BaMgIn (C2/m)

BaMgIn was derived from BaZnIn (C2/m) by replacing Zn by Hg, then replacing Hg by Mg.

Structure relaxed by r2SCAN in the program VASP. Relaxed separately: PBEsol (GPAW) and the machine-learned potential PET-OMAD-S.

Computing times, on virtual CPUs of a shared Intel Xeon server
Method | k-points | One run
r2SCAN (VASP) | 9×9×6 | not given
PBEsol (GPAW) | 9×9×6 | 4 min on 8 CPUs
PET-OMAD-S | n/a | under 1 s on 1 CPU
One run is the wall time to compute the 6-atom cell from scratch, at fixed geometry with those k-points, plus any analysis of its bands, orbitals and charges, which differs between methods.

The density of states is a broadened average over interpolated bands, and can be 20% or more from the value at the Fermi level itself.

The crystal is monoclinic, C2/m (No. 12), with a = 12.266 Å, b = 5.294 Å, c = 8.707 Å, β = 134.3°. Its sites are Mg 4i (0.3277, 0, 0.247); In 4i (0.6594, 0, 0.104); Ba 4i (0.0512, 0, 0.303).

At 0 K, PET-OMAD-S finds no imaginary vibration in a supercell of 48 atoms.

Formation energy (eV/atom): r2SCAN gives −0.398, PBEsol gives −0.333, PET-OMAD-S gives −0.332
Volume per atom (Å³): r2SCAN gives 33.73, PBEsol gives 32.18, PET-OMAD-S gives 32.16
Bulk modulus (GPa): PET-OMAD-S gives 26
Density of states at E_F (states/eV per atom): r2SCAN gives 0.76, PBEsol gives 0.81

It has no band gap in r2SCAN.